Relaxed structures: PdPt2TeS4Se

In PdPt2TeS4Se, every Pt atom was replaced by Ge or Sn. Each began in the structure of PdPt2TeS4Se, and the atoms and the lattice relaxed within its symmetry.

PdGe2TeS4Se (P1), relaxed in rVV10:
9
Lattice="3.1412 1.8386 5.8734 -3.1065 1.8393 5.8483 0.0181 -3.5774 5.8255" pbc="T T T"
Se 0.007 0.09 4.392
Ge -0.96 -1.784 5.931
Ge 2.116 0.104 5.926
Pd -1.06 1.82 5.904
S 1.086 -1.796 7.241
S -2.107 -0.007 7.27
S 0.999 1.835 7.256
Te 0.021 0.009 10.004
S 0.109 0.132 16.265

Sn2PdTeS4Se (P1), relaxed in rVV10:
9
Lattice="3.345 1.9425 5.8421 -3.2077 1.9319 5.7539 0.0597 -3.7709 5.7598" pbc="T T T"
Se -0.008 0.162 4.285
Pd -1.058 1.916 5.822
Sn -0.976 -1.867 5.878
Sn 2.265 0.099 5.857
S 1.258 -1.977 7.224
S -2.126 0.098 7.239
S 0.974 1.922 7.24
Te 0.095 -0.089 9.839
S 0.364 0.15 16.037

PdGe2TeS4Se (P1), held on the lattice of PdPt2TeS4Se, relaxed in r2SCAN+D3(BJ):
9
Lattice="3.1787 1.8351 5.0581 -3.1636 1.8354 5.048 0.0078 -3.6584 5.0484" pbc="T T T"
Se -0.013 0.032 3.683
Ge -0.949 -1.838 5.104
Ge 2.123 0.108 5.089
Pd -1.088 1.807 5.103
S 1.103 -1.845 6.37
S -2.145 -0.024 6.394
S 0.986 1.823 6.36
Te 0.003 -0.047 8.562
S 0.072 0.034 13.953

PdGe2TeS4Se (P1), held on the lattice of PdPt2TeS4Se, relaxed in rVV10:
9
Lattice="3.2464 1.8743 5.0669 -3.2387 1.8761 5.0611 0.0054 -3.7372 5.0591" pbc="T T T"
Se -0.029 0.035 3.638
Ge -0.945 -1.888 5.103
Ge 2.168 0.126 5.098
Pd -1.12 1.837 5.115
S 1.121 -1.896 6.431
S 0.977 1.848 6.4
S -2.185 0.02 6.465
Te -0.011 -0.065 8.554
S 0.077 0.035 13.944
